Relaxed structures: SnGeSi2O8

In SnGeSi2O8 at 4 GPa, every Ge atom was replaced by Ti or Hf. Each began in the structure of SnGeSi2O8, and the atoms and the lattice relaxed at 4 GPa within its symmetry.

TiSnSi2O8 (P3), at 4 GPa, relaxed in r2SCAN (VASP):
{"group": "P3", "cell": {"a": 5.024, "c": 9.417}, "sites": [["O", "1a", 0, 0, 0.7228], ["O", "1c", "2/3", "1/3", 0.2721], ["O", "3d", 0.0035, 0.3547, 0.0037], ["O", "3d", 0.3335, 0.2597, 0.4983], ["Si", "1a", 0, 0, 0.5533], ["Si", "1c", "2/3", "1/3", 0.442], ["Sn", "1a", 0, 0, 0.9233], ["Ti", "1c", "2/3", "1/3", 0.0806]]}

TiSnSi2O8 (P3), at 4 GPa, relaxed in PBEsol (VASP):
{"group": "P3", "cell": {"a": 5.016, "c": 9.413}, "sites": [["O", "1a", 0, 0, 0.7236], ["O", "1c", "2/3", "1/3", 0.2708], ["O", "3d", 0.0059, 0.3577, 0.0041], ["O", "3d", 0.3335, 0.266, 0.4981], ["Si", "1a", 0, 0, 0.5535], ["Si", "1c", "2/3", "1/3", 0.4416], ["Sn", "1a", 0, 0, 0.9242], ["Ti", "1c", "2/3", "1/3", 0.0799]]}

HfSnSi2O8 (P3), at 4 GPa, relaxed in r2SCAN (VASP):
{"group": "P3", "cell": {"a": 5.083, "c": 9.703}, "sites": [["Hf", "1c", "2/3", "1/3", 0.0834], ["O", "1a", 0, 0, 0.7191], ["O", "1c", "2/3", "1/3", 0.2826], ["O", "3d", 0.0143, 0.3493, 0.9982], ["O", "3d", 0.3335, 0.2487, 0.5016], ["Si", "1a", 0, 0, 0.5547], ["Si", "1c", "2/3", "1/3", 0.4472], ["Sn", "1a", 0, 0, 0.9137]]}

HfSnSi2O8 (P3), at 4 GPa, relaxed in PBEsol (VASP):
{"group": "P3", "cell": {"a": 5.076, "c": 9.704}, "sites": [["Hf", "1c", "2/3", "1/3", 0.0826], ["O", "1a", 0, 0, 0.7198], ["O", "1c", "2/3", "1/3", 0.2815], ["O", "3d", 0.0175, 0.3523, 0.9985], ["O", "3d", 0.3335, 0.2555, 0.5015], ["Si", "1a", 0, 0, 0.5548], ["Si", "1c", "2/3", "1/3", 0.4468], ["Sn", "1a", 0, 0, 0.9144]]}
